Relaxed structures: Si5C

Biaxial strain was applied to Si5C in the (001) plane. Positive strain is tensile. The atoms and the rest of the lattice relaxed, so that the only stress is the imposed one.

Si5C (I-4m2), relaxed in OFR2 (VASP):
{"group": "I-4m2", "cell": {"a": 3.576, "c": 15.412}, "sites": [["C", "2c", 0, 0.5, 0.25], ["Si", "2a", 0, 0, 0], ["Si", "4e", 0, 0, 0.315], ["Si", "4f", 0, 0.5, 0.5921]]}

Si5C (I-4m2), +0.75% biaxial strain in the (001) plane, relaxed in r2SCAN (VASP):
{"group": "I-4m2", "cell": {"a": 3.606, "c": 15.343}, "sites": [["C", "2c", 0, 0.5, 0.25], ["Si", "2a", 0, 0, 0], ["Si", "4e", 0, 0, 0.3149], ["Si", "4f", 0, 0.5, 0.5921]]}

Si5C (I-4m2), +0.75% biaxial strain in the (001) plane, relaxed in PBEsol (Quantum ESPRESSO):
{"group": "I-4m2", "cell": {"a": 3.593, "c": 15.309}, "sites": [["C", "2c", 0, 0.5, 0.25], ["Si", "2a", 0, 0, 0], ["Si", "4e", 0, 0, 0.3136], ["Si", "4f", 0, 0.5, 0.5926]]}

Si5C (I-4m2), +0.75% biaxial strain in the (001) plane, relaxed in OFR2 (VASP):
{"group": "I-4m2", "cell": {"a": 3.603, "c": 15.328}, "sites": [["C", "2c", 0, 0.5, 0.25], ["Si", "2a", 0, 0, 0], ["Si", "4e", 0, 0, 0.3151], ["Si", "4f", 0, 0.5, 0.5921]]}

Si5C (I-4m2), +1.5% biaxial strain in the (001) plane, relaxed in r2SCAN (VASP):
{"group": "I-4m2", "cell": {"a": 3.632, "c": 15.263}, "sites": [["C", "2c", 0, 0.5, 0.25], ["Si", "2a", 0, 0, 0], ["Si", "4e", 0, 0, 0.315], ["Si", "4f", 0, 0.5, 0.5921]]}

Si5C (I-4m2), +1.5% biaxial strain in the (001) plane, relaxed in PBEsol (Quantum ESPRESSO):
{"group": "I-4m2", "cell": {"a": 3.62, "c": 15.219}, "sites": [["C", "2c", 0, 0.5, 0.25], ["Si", "2a", 0, 0, 0], ["Si", "4e", 0, 0, 0.3137], ["Si", "4f", 0, 0.5, 0.5926]]}

Si5C (I-4m2), +1.5% biaxial strain in the (001) plane, relaxed in OFR2 (VASP):
{"group": "I-4m2", "cell": {"a": 3.63, "c": 15.243}, "sites": [["C", "2c", 0, 0.5, 0.25], ["Si", "2a", 0, 0, 0], ["Si", "4e", 0, 0, 0.3152], ["Si", "4f", 0, 0.5, 0.5921]]}

Si5C (I-4m2), +2.25% biaxial strain in the (001) plane, relaxed in r2SCAN (VASP):
{"group": "I-4m2", "cell": {"a": 3.659, "c": 15.183}, "sites": [["C", "2c", 0, 0.5, 0.25], ["Si", "2a", 0, 0, 0], ["Si", "4e", 0, 0, 0.3151], ["Si", "4f", 0, 0.5, 0.5921]]}

Si5C (I-4m2), +2.25% biaxial strain in the (001) plane, relaxed in PBEsol (Quantum ESPRESSO):
{"group": "I-4m2", "cell": {"a": 3.647, "c": 15.128}, "sites": [["C", "2c", 0, 0.5, 0.25], ["Si", "2a", 0, 0, 0], ["Si", "4e", 0, 0, 0.3138], ["Si", "4f", 0, 0.5, 0.5927]]}

Si5C (I-4m2), +2.25% biaxial strain in the (001) plane, relaxed in OFR2 (VASP):
{"group": "I-4m2", "cell": {"a": 3.657, "c": 15.157}, "sites": [["C", "2c", 0, 0.5, 0.25], ["Si", "2a", 0, 0, 0], ["Si", "4e", 0, 0, 0.3153], ["Si", "4f", 0, 0.5, 0.5921]]}

Si5C (I-4m2), +2.25% biaxial strain in the (001) plane, other dimensions held, relaxed in r2SCAN (VASP):
{"group": "I-4m2", "cell": {"a": 3.659, "c": 15.423}, "sites": [["C", "2c", 0, 0.5, 0.25], ["Si", "2a", 0, 0, 0], ["Si", "4e", 0, 0, 0.3155], ["Si", "4f", 0, 0.5, 0.592]]}

Si5C (I-4m2), +2.25% biaxial strain in the (001) plane, other dimensions held, relaxed in PBEsol (Quantum ESPRESSO):
{"group": "I-4m2", "cell": {"a": 3.647, "c": 15.398}, "sites": [["C", "2c", 0, 0.5, 0.25], ["Si", "2a", 0, 0, 0], ["Si", "4e", 0, 0, 0.3142], ["Si", "4f", 0, 0.5, 0.5924]]}

Si5C (I-4m2), +2.25% biaxial strain in the (001) plane, other dimensions held, relaxed in OFR2 (VASP):
{"group": "I-4m2", "cell": {"a": 3.657, "c": 15.412}, "sites": [["C", "2c", 0, 0.5, 0.25], ["Si", "2a", 0, 0, 0], ["Si", "4e", 0, 0, 0.3157], ["Si", "4f", 0, 0.5, 0.5919]]}
